LaIrPb3 (I4mm)

LaIrPb3 was built from LaIrSi3 (I4mm) by replacing Si by Pb.

PBE: plane-wave DFT (VASP), gave the structure
PET-MAD-S 1.6: machine-learned potential, relaxed for itself

Computing times, on virtual CPUs of a shared server
Method | k-points | One run
PBE (VASP) | 8×8×8 | not given
r2SCAN (GPAW) | 8×8×8 | 4.9 min on 8 CPUs
PET-MAD-S 1.6 | n/a | under 1 s on 1 CPU
One run is the wall time to compute the 5-atom cell from scratch, at fixed geometry with those k-points, plus any analysis of its bands, orbitals and charges, which differs between methods.

A machine-learned potential finds that this structure, once disturbed, distorts and gains at least 46 meV per atom. The plasma energy is the unscreened one, from the bands' slopes on the Fermi surface, which was sampled on a fine grid of its own, and not on the k-mesh. It is not the plasmon's energy, which is shifted by transitions between bands. Among metals that have been measured, Drude fits to optical data mostly come within 10% of such values for simple and noble metals. They are up to about 40% lower for transition metals and their compounds, and lower still for strongly correlated ones. The mean over directions is a root mean square. Spin-orbit coupling can matter with Ir and Pb: in tests on metals with 5d elements, it lowered the plasma energy by 5% typically and 17% at most. The product ρλ of resistivity and mean free path follows from the Fermi surface alone, which was sampled on a fine grid of its own, and not on the k-mesh. It assumes one mean free path λ for all electrons, and gives neither ρ nor λ by itself. The smaller it is, the less resistivity a thin film's or wire's surfaces add. As a guide to real films it is rough: among metals that have been measured, fits to resistivity against thickness match it for some, and are larger for most, at times tenfold. The mean over directions is a harmonic one. Spin-orbit coupling can matter with Ir and Pb: in tests on W and Pt, it raised ρλ by 10 to 25%.

Property | Method and value
Formation energy (eV/atom) | PBE gives −0.199, PET-MAD-S 1.6 gives −0.277
Volume per atom (Å³) | PBE gives 28.57, PET-MAD-S 1.6 gives 27.90
Drude plasma energy (mean over directions), in eV | PBE gives 2.63
Resistivity times mean free path, ρλ (mean over directions), in 10⁻¹⁶ Ω m² | PBE gives 32.7

It has no band gap in PBE. Local-orbital PBEsol in the program CP2K disagrees on the formation energy, giving −0.079 eV/atom.

At 0 K, PBE finds no imaginary vibration at the zone centre, though local-orbital PBEsol in the program CP2K finds almost no stiffness against one strain.

Tetragonal, I4mm (No. 107), with a = 5.012 Å, c = 11.375 Å
Pb 4b (0, 1/2, 0.2534), 2a (0, 0, 0.4330)
La 2a (0, 0, 0.9859)
Ir 2a (0, 0, 0.6637)